Relaxed structures: IrCoGeSi

Films of IrCoGeSi with (100) faces were cut to different thicknesses. Each has the bulk's composition, and bare surfaces. Indices refer to the conventional cell of the ordered crystal (P21). The in-plane lattice was held at the bulk's, and all atoms relaxed.

IrCoGeSi (P21), relaxed in PBE:
{"group": "P2_1", "cell": {"a": 4.705, "b": 4.646, "c": 4.78, "beta": 90.83}, "sites": [["Co", "2a", 0.3597, 0.1421, 0.6113], ["Ge", "2a", 0.1808, 0.6485, 0.5872], ["Ir", "2a", 0.1576, 0.8633, 0.1051], ["Si", "2a", 0.3513, 0.3462, 0.091]]}

The (100) surface of IrCoGeSi (P21), 4.7 Å film, relaxed in PBE:
8
Lattice="4.6459 0 0 0 4.7801 0 0 0 16.2212" pbc="T T F"
Ge 1.589 1.907 6.542
Ir 0.708 4.323 6.708
Si 3.069 4.323 7.327
Co 3.926 2.028 7.447
Co 1.603 2.82 8.774
Si 0.746 0.525 8.894
Ir 3.031 0.526 9.514
Ge 3.911 2.942 9.679

The (100) surface of IrCoGeSi (P21), 9.4 Å film, relaxed in PBE:
16
Lattice="4.6459 0 0 0 4.7801 0 0 0 20.9257" pbc="T T F"
Ge 1.568 1.868 6.48
Ir 0.668 4.252 6.728
Si 3.031 4.378 7.35
Co 3.934 1.874 7.48
Si 0.752 0.536 8.828
Co 1.675 2.817 8.776
Ge 3.969 2.874 9.599
Ir 2.985 0.552 9.736
Ir 0.662 4.364 11.19
Ge 1.646 2.043 11.327
Co 3.998 2.099 12.15
Si 3.075 4.381 12.098
Co 1.611 3.043 13.446
Si 0.708 0.539 13.576
Ir 2.991 0.665 14.198
Ge 3.891 3.048 14.446

The (100) surface of IrCoGeSi (P21), 14.1 Å film, relaxed in PBE:
24
Lattice="4.6459 0 0 0 4.7801 0 0 0 25.6301" pbc="T T F"
Ge 1.555 1.867 6.46
Ir 0.667 4.253 6.734
Si 3.027 4.392 7.343
Co 3.926 1.874 7.461
Si 0.75 0.55 8.825
Co 1.667 2.806 8.767
Ge 3.963 2.894 9.568
Ir 2.984 0.574 9.739
Ir 0.636 4.354 11.19
Ge 1.64 2.06 11.305
Si 3.049 4.448 12.114
Co 4.011 1.94 12.179
Si 0.726 0.537 13.517
Co 1.688 3.045 13.451
Ge 3.963 2.925 14.325
Ir 2.959 0.631 14.44
Ir 0.661 4.411 15.891
Ge 1.64 2.091 16.062
Si 3.073 4.435 16.805
Co 3.99 2.179 16.864
Co 1.603 3.111 18.169
Si 0.704 0.594 18.287
Ir 2.99 0.732 18.896
Ge 3.878 3.118 19.17

The (100) surface of IrCoGeSi (P21), 18.8 Å film, relaxed in PBE:
32
Lattice="4.6459 0 0 0 4.7801 0 0 0 30.3345" pbc="T T F"
Ge 1.554 1.869 6.458
Ir 0.668 4.255 6.732
Si 3.029 4.393 7.342
Co 3.926 1.878 7.459
Si 0.75 0.554 8.823
Co 1.664 2.807 8.761
Ge 3.961 2.899 9.567
Ir 2.984 0.578 9.737
Ir 0.638 4.36 11.191
Ge 1.64 2.066 11.305
Si 3.044 4.449 12.111
Co 4.009 1.947 12.169
Si 0.72 0.542 13.512
Co 1.671 3.047 13.462
Ge 3.955 2.935 14.313
Ir 2.954 0.637 14.434
Ir 0.632 4.416 15.901
Ge 1.632 2.118 16.021
Si 3.043 4.512 16.823
Co 3.994 2.007 16.873
Si 0.721 0.605 18.224
Co 1.686 3.107 18.165
Ge 3.963 2.987 19.03
Ir 2.96 0.693 19.143
Ir 0.661 4.476 20.598
Ge 1.639 2.154 20.768
Si 3.073 4.5 21.512
Co 3.987 2.247 21.573
Co 1.603 3.175 22.875
Si 0.706 0.66 22.992
Ir 2.991 0.799 23.603
Ge 3.877 3.184 23.876
